BaHfSe3 (Cmcm)

The starting structure is a calculated one from the Alexandria database (agm003705631).

Method
HSE06: hybrid DFT (our DFT code), gave the structure
r2SCAN: meta-GGA DFT (our DFT code), relaxed for itself
r2SCAN+SOC: meta-GGA DFT (our DFT code), at the HSE06 geometry
HISS+SOC: hybrid DFT (our DFT code), at the HSE06 geometry

Computing times, on virtual CPUs of a shared AMD EPYC server
Method | k-points | One run
HSE06 (our DFT code) | 5×5×5 | 59 s on 8 CPUs
r2SCAN (our DFT code) | 5×5×5 | 2.1 min on 1 CPU
r2SCAN+SOC (our DFT code) | 5×5×5 | 70 s on 4 CPUs
HISS+SOC (our DFT code) | 3×3×3 | 3.4 min on 8 CPUs
One run is the wall time to compute the 10-atom cell from scratch, at fixed geometry with those k-points, plus any analysis of its bands, orbitals and charges, which differs between methods. Semilocal runs correct the energies, forces and stresses of HISS+SOC (our DFT code) for a coarse k-mesh, and a single run's time leaves them out.

HISS is a doubly range-separated hybrid on PBE, with exact exchange only at middle range.

Structure
The crystal is orthorhombic (Cmcm). Its primitive cell in POSCAR format:
BaHfSe3
1.0
5.1983 0 0
0 0 5.2535
2.5992 -10.8568 0
Se Ba Hf
6 2 2
Direct
0.31 0.75 0.3799
0.6899 0.25 0.6201
0.5583 0.75 0.8835
0.4417 0.25 0.1165
0.9341 0.75 0.1319
0.0659 0.25 0.8681
0.1597 0.75 0.6807
0.8403 0.25 0.3193
0.4271 0.75 0.1459
0.5729 0.25 0.8541

Properties
Property | HSE06 | r2SCAN | r2SCAN+SOC | HISS+SOC
Band gap (eV) | 1.00 | 0.65 | 0.65 | 1.27
Formation energy (eV/atom) | −1.776 | −1.841 | n/a | n/a
Volume per atom (Å³) | 29.65 | 29.68 | n/a | n/a
Harmonic-mean electron mass (m_e) | n/a | 0.258 | 0.258 | 0.256
Harmonic-mean hole mass (m_e) | n/a | 0.74 | 0.76 | 0.68

In HSE06 the gap is indirect. PBEsol in our DFT code disagrees on the band gap, giving 0.24 eV. HLE16 in the program VASP disagrees on the harmonic-mean hole mass, giving 1.00 m_e.

Stability
At 0 K, PBEsol in our DFT code finds a vibration that is very soft or unstable.